Relaxed structures: LaRuIn

One point defect at a time was put into LaRuIn: In-on-Ru antisite (next to 6 In and 3 La); Ru vacancy (next to 3 In and 6 La); La-on-Ru antisite (next to 3 In and 6 La). The perfect cell has 27 atoms. Its lattice was held, and the atoms relaxed.

LaRuIn (P31m), relaxed in r2SCAN:
{"group": "P31m", "cell": {"a": 7.496, "c": 4.242}, "sites": [["In", "3c", 0, 0.7551, 0.5001], ["La", "3c", 0, 0.4146, 0.0003], ["Ru", "1a", 0, 0, 0.0002], ["Ru", "2b", "1/3", "2/3", 0.4992]]}

LaRuIn (P31m), relaxed in PBEsol:
{"group": "P31m", "cell": {"a": 7.43, "c": 4.173}, "sites": [["In", "3c", 0, 0.2464, 0.4999], ["La", "3c", 0, 0.5855, 0.9998], ["Ru", "1a", 0, 0, 0.9999], ["Ru", "2b", "1/3", "2/3", 0.5005]]}

LaRuIn (P31m), relaxed in r2SCAN+SOC:
{"group": "P31m", "cell": {"a": 7.497, "c": 4.243}, "sites": [["In", "3c", 0, 0.755, 0.5002], ["La", "3c", 0, 0.4145, 0.0004], ["Ru", "1a", 0, 0, 0.0002], ["Ru", "2b", "1/3", "2/3", 0.4991]]}

A neutral In-on-Ru antisite (next to 6 In and 3 La) in LaRuIn (P31m), 27-atom cell, relaxed in r2SCAN:
{"group": "R3m", "cell": {"a": 12.984, "c": 12.727}, "sites": [["In", "3a", 0, 0, 0.9917], ["In", "9b", 0.1585, 0.0792, 0.1767], ["In", "9b", 0.1644, 0.0822, 0.8109], ["In", "9b", 0.183, 0.0915, 0.5121], ["La", "9b", 0.043, 0.5215, 0.3295], ["La", "9b", 0.0525, 0.5263, 0.6643], ["La", "9b", 0.0703, 0.5351, 0.0094], ["Ru", "3a", 0, 0, 0.3606], ["Ru", "3a", 0, 0, 0.6443], ["Ru", "18c", 0.011, 0.3358, 0.8324]]}

A neutral In-on-Ru antisite (next to 6 In and 3 La) in LaRuIn (P31m), 27-atom cell, relaxed in PBEsol:
{"group": "R3m", "cell": {"a": 12.869, "c": 12.518}, "sites": [["In", "3a", 0, 0, 0.9923], ["In", "9b", 0.1596, 0.0798, 0.1771], ["In", "9b", 0.1649, 0.0825, 0.8112], ["In", "9b", 0.183, 0.0915, 0.5112], ["La", "9b", 0.0433, 0.5216, 0.3299], ["La", "9b", 0.0531, 0.5266, 0.664], ["La", "9b", 0.0695, 0.5348, 0.0086], ["Ru", "3a", 0, 0, 0.3597], ["Ru", "3a", 0, 0, 0.645], ["Ru", "18c", 0.0093, 0.3347, 0.8328]]}

A neutral In-on-Ru antisite (next to 6 In and 3 La) in LaRuIn (P31m), 27-atom cell, relaxed in r2SCAN+SOC:
{"group": "R3m", "cell": {"a": 12.984, "c": 12.729}, "sites": [["In", "3a", 0, 0, 0.9919], ["In", "9b", 0.1586, 0.0793, 0.1768], ["In", "9b", 0.1643, 0.0822, 0.8112], ["In", "9b", 0.1825, 0.0913, 0.5117], ["La", "9b", 0.0435, 0.5217, 0.3295], ["La", "9b", 0.0526, 0.5263, 0.6644], ["La", "9b", 0.0697, 0.5348, 0.0091], ["Ru", "3a", 0, 0, 0.3601], ["Ru", "3a", 0, 0, 0.6446], ["Ru", "18c", 0.0108, 0.3358, 0.8325]]}

A neutral Ru vacancy (next to 3 In and 6 La) in LaRuIn (P31m), 27-atom cell, relaxed in r2SCAN:
{"group": "R3", "cell": {"a": 12.984, "c": 12.727}, "sites": [["In", "9b", 0.1598, 0.4088, 0.8322], ["In", "9b", 0.1629, 0.4138, 0.1671], ["In", "9b", 0.1634, 0.4161, 0.5003], ["La", "9b", 0.0563, 0.8581, 0.9964], ["La", "9b", 0.0569, 0.8614, 0.6657], ["La", "9b", 0.0582, 0.8588, 0.3379], ["Ru", "3a", 0, 0, 0.4935], ["Ru", "3a", 0, 0, 0.8425], ["Ru", "9b", 0.0002, 0.6687, 0.8329], ["Ru", "9b", 0.0026, 0.3345, 0.9999]]}

A neutral Ru vacancy (next to 3 In and 6 La) in LaRuIn (P31m), 27-atom cell, relaxed in PBEsol:
{"group": "R3", "cell": {"a": 12.869, "c": 12.518}, "sites": [["In", "9b", 0.1617, 0.4112, 0.1653], ["In", "9b", 0.1641, 0.4151, 0.5006], ["In", "9b", 0.1643, 0.4161, 0.8338], ["La", "9b", 0.0569, 0.8618, 0.9997], ["La", "9b", 0.0571, 0.8582, 0.33], ["La", "9b", 0.0581, 0.8588, 0.6705], ["Ru", "3a", 0, 0, 0.1743], ["Ru", "3a", 0, 0, 0.8273], ["Ru", "9b", 0.0004, 0.6659, 0.8331], ["Ru", "9b", 0.0026, 0.3346, 0.3332]]}

A neutral Ru vacancy (next to 3 In and 6 La) in LaRuIn (P31m), 27-atom cell, relaxed in r2SCAN+SOC:
{"group": "R3", "cell": {"a": 12.984, "c": 12.729}, "sites": [["In", "9b", 0.1598, 0.4085, 0.8322], ["In", "9b", 0.1629, 0.4138, 0.167], ["In", "9b", 0.1635, 0.416, 0.5003], ["La", "9b", 0.0564, 0.8583, 0.9966], ["La", "9b", 0.0568, 0.8613, 0.6656], ["La", "9b", 0.0582, 0.859, 0.3377], ["Ru", "3a", 0, 0, 0.4934], ["Ru", "3a", 0, 0, 0.8425], ["Ru", "9b", 0.0002, 0.6686, 0.8332], ["Ru", "9b", 0.0024, 0.3345, 0.9999]]}

A neutral La-on-Ru antisite (next to 3 In and 6 La) in LaRuIn (P31m), 27-atom cell, relaxed in r2SCAN:
{"group": "R3", "cell": {"a": 12.984, "c": 12.727}, "sites": [["In", "9b", 0.1456, 0.3999, 0.8381], ["In", "9b", 0.1674, 0.4265, 0.1425], ["In", "9b", 0.1725, 0.4235, 0.5051], ["La", "3a", 0, 0, 0.2614], ["La", "9b", 0.052, 0.8652, 0.0058], ["La", "9b", 0.0677, 0.8123, 0.3322], ["La", "9b", 0.0701, 0.8764, 0.6602], ["Ru", "3a", 0, 0, 0.4448], ["Ru", "3a", 0, 0, 0.8722], ["Ru", "9b", 0.0032, 0.3073, 0.6614], ["Ru", "9b", 0.0105, 0.6716, 0.8286]]}

A neutral La-on-Ru antisite (next to 3 In and 6 La) in LaRuIn (P31m), 27-atom cell, relaxed in PBEsol:
{"group": "R3", "cell": {"a": 12.869, "c": 12.518}, "sites": [["In", "9b", 0.1493, 0.4023, 0.1695], ["In", "9b", 0.1682, 0.4262, 0.4775], ["In", "9b", 0.1707, 0.4237, 0.8391], ["La", "3a", 0, 0, 0.593], ["La", "9b", 0.053, 0.8641, 0.3376], ["La", "9b", 0.0659, 0.8742, 0.9934], ["La", "9b", 0.0688, 0.8169, 0.6672], ["Ru", "3a", 0, 0, 0.1963], ["Ru", "3a", 0, 0, 0.7841], ["Ru", "9b", 0.0077, 0.6738, 0.1628], ["Ru", "9b", 0.0229, 0.356, 0.6617]]}

A neutral La-on-Ru antisite (next to 3 In and 6 La) in LaRuIn (P31m), 27-atom cell, relaxed in r2SCAN+SOC:
{"group": "R3", "cell": {"a": 12.984, "c": 12.729}, "sites": [["In", "9b", 0.1472, 0.4012, 0.8357], ["In", "9b", 0.1677, 0.426, 0.1444], ["In", "9b", 0.1703, 0.4233, 0.5055], ["La", "3a", 0, 0, 0.2627], ["La", "9b", 0.053, 0.865, 0.0038], ["La", "9b", 0.0679, 0.8125, 0.3344], ["La", "9b", 0.0691, 0.8758, 0.6601], ["Ru", "3a", 0, 0, 0.4469], ["Ru", "3a", 0, 0, 0.8652], ["Ru", "9b", 0.0091, 0.6744, 0.8297], ["Ru", "9b", 0.0234, 0.3565, 0.3281]]}
